Relaxed structures: Cu3SbS4

In Cu3SbS4, one Sb atom in 4 was replaced by V, Cr or Nb. All runs used one cell of 32 atoms, in which the atoms and the lattice relaxed.

V substituting for Sb in Cu3SbS4 (I-42m), 1 in 4, relaxed in r2SCAN:
{"group": "I-4m2", "cell": {"a": 7.551, "c": 21.228}, "sites": [["Cu", "4e", 0, 0, 0.2471], ["Cu", "4f", 0, 0.5, 0.0015], ["Cu", "16j", 0.2444, 0.2471, 0.3775], ["S", "8i", 0, 0.2354, 0.6849], ["S", "8i", 0, 0.2408, 0.4409], ["S", "8i", 0, 0.2427, 0.1815], ["S", "8i", 0, 0.2624, 0.9345], ["Sb", "2a", 0, 0, 0], ["Sb", "2c", 0, 0.5, 0.25], ["Sb", "2d", 0, 0.5, 0.75], ["V", "2b", 0, 0, 0.5]]}

V substituting for Sb in Cu3SbS4 (I-42m), 1 in 4, relaxed in PBEsol:
{"group": "I-4m2", "cell": {"a": 7.495, "c": 21.032}, "sites": [["Cu", "4e", 0, 0, 0.2466], ["Cu", "4f", 0, 0.5, 0.0016], ["Cu", "16j", 0.2448, 0.2467, 0.3774], ["S", "8i", 0, 0.2308, 0.6842], ["S", "8i", 0, 0.2392, 0.1803], ["S", "8i", 0, 0.2424, 0.4407], ["S", "8i", 0, 0.2667, 0.9338], ["Sb", "2a", 0, 0, 0], ["Sb", "2c", 0, 0.5, 0.25], ["Sb", "2d", 0, 0.5, 0.75], ["V", "2b", 0, 0, 0.5]]}

V substituting for Sb in Cu3SbS4 (I-42m), 1 in 4, relaxed in r2SCAN+rVV10:
{"group": "I-4m2", "cell": {"a": 7.519, "c": 21.127}, "sites": [["Cu", "4e", 0, 0, 0.2469], ["Cu", "4f", 0, 0.5, 0.0016], ["Cu", "16j", 0.2443, 0.247, 0.3775], ["S", "8i", 0, 0.2348, 0.6849], ["S", "8i", 0, 0.2414, 0.4408], ["S", "8i", 0, 0.2423, 0.1813], ["S", "8i", 0, 0.2631, 0.9344], ["Sb", "2a", 0, 0, 0], ["Sb", "2c", 0, 0.5, 0.25], ["Sb", "2d", 0, 0.5, 0.75], ["V", "2b", 0, 0, 0.5]]}

Cr substituting for Sb in Cu3SbS4 (I-42m), 1 in 4, spin-polarized, relaxed in r2SCAN:
{"group": "I-4m2", "cell": {"a": 7.526, "c": 21.349}, "sites": [["Cr", "2b", 0, 0, 0.5], ["Cu", "4e", 0, 0, 0.2486], ["Cu", "4f", 0, 0.5, 0.0022], ["Cu", "16j", 0.2436, 0.249, 0.3778], ["S", "8i", 0, 0.2367, 0.6841], ["S", "8i", 0, 0.2404, 0.1823], ["S", "8i", 0, 0.2443, 0.4402], ["S", "8i", 0, 0.2632, 0.9344], ["Sb", "2a", 0, 0, 0], ["Sb", "2c", 0, 0.5, 0.25], ["Sb", "2d", 0, 0.5, 0.75]]}

Cr substituting for Sb in Cu3SbS4 (I-42m), 1 in 4, spin-polarized, relaxed in PBEsol:
{"group": "I-4m2", "cell": {"a": 7.472, "c": 21.078}, "sites": [["Cr", "2b", 0, 0, 0.5], ["Cu", "4e", 0, 0, 0.2467], ["Cu", "4f", 0, 0.5, 0.0026], ["Cu", "16j", 0.2437, 0.2469, 0.3779], ["S", "8i", 0, 0.2306, 0.684], ["S", "8i", 0, 0.2389, 0.18], ["S", "8i", 0, 0.2402, 0.4413], ["S", "8i", 0, 0.2676, 0.9339], ["Sb", "2a", 0, 0, 0], ["Sb", "2c", 0, 0.5, 0.25], ["Sb", "2d", 0, 0.5, 0.75]]}

Cr substituting for Sb in Cu3SbS4 (I-42m), 1 in 4, spin-polarized, relaxed in r2SCAN+rVV10:
{"group": "I-4m2", "cell": {"a": 7.493, "c": 21.261}, "sites": [["Cr", "2b", 0, 0, 0.5], ["Cu", "4e", 0, 0, 0.2486], ["Cu", "4f", 0, 0.5, 0.0023], ["Cu", "16j", 0.2436, 0.249, 0.3777], ["S", "8i", 0, 0.236, 0.684], ["S", "8i", 0, 0.2399, 0.1821], ["S", "8i", 0, 0.2446, 0.4401], ["S", "8i", 0, 0.2639, 0.9343], ["Sb", "2a", 0, 0, 0], ["Sb", "2c", 0, 0.5, 0.25], ["Sb", "2d", 0, 0.5, 0.75]]}

Nb substituting for Sb in Cu3SbS4 (I-42m), 1 in 4, relaxed in r2SCAN:
{"group": "I-4m2", "cell": {"a": 7.583, "c": 21.345}, "sites": [["Cu", "4e", 0, 0, 0.2486], ["Cu", "4f", 0, 0.5, 0.5004], ["Cu", "16j", 0.2482, 0.2485, 0.376], ["Nb", "2b", 0, 0, 0.5], ["S", "8i", 0, 0.237, 0.6847], ["S", "8i", 0, 0.241, 0.183], ["S", "8i", 0, 0.2515, 0.4378], ["S", "8i", 0, 0.2615, 0.9341], ["Sb", "2a", 0, 0, 0], ["Sb", "2c", 0, 0.5, 0.25], ["Sb", "2d", 0, 0.5, 0.75]]}

Nb substituting for Sb in Cu3SbS4 (I-42m), 1 in 4, relaxed in PBEsol:
{"group": "I-4m2", "cell": {"a": 7.526, "c": 21.143}, "sites": [["Cu", "4e", 0, 0, 0.2482], ["Cu", "4f", 0, 0.5, 0.5002], ["Cu", "16j", 0.2481, 0.2482, 0.624], ["Nb", "2b", 0, 0, 0.5], ["S", "8i", 0, 0.2324, 0.684], ["S", "8i", 0, 0.2373, 0.1818], ["S", "8i", 0, 0.2533, 0.4375], ["S", "8i", 0, 0.2654, 0.9333], ["Sb", "2a", 0, 0, 0], ["Sb", "2c", 0, 0.5, 0.25], ["Sb", "2d", 0, 0.5, 0.75]]}

Nb substituting for Sb in Cu3SbS4 (I-42m), 1 in 4, relaxed in r2SCAN+rVV10:
{"group": "I-4m2", "cell": {"a": 7.55, "c": 21.246}, "sites": [["Cu", "4e", 0, 0, 0.2485], ["Cu", "4f", 0, 0.5, 0.5002], ["Cu", "16j", 0.2481, 0.2486, 0.376], ["Nb", "2b", 0, 0, 0.5], ["S", "8i", 0, 0.2365, 0.6846], ["S", "8i", 0, 0.2404, 0.1829], ["S", "8i", 0, 0.2523, 0.4376], ["S", "8i", 0, 0.262, 0.934], ["Sb", "2a", 0, 0, 0], ["Sb", "2c", 0, 0.5, 0.25], ["Sb", "2d", 0, 0.5, 0.75]]}
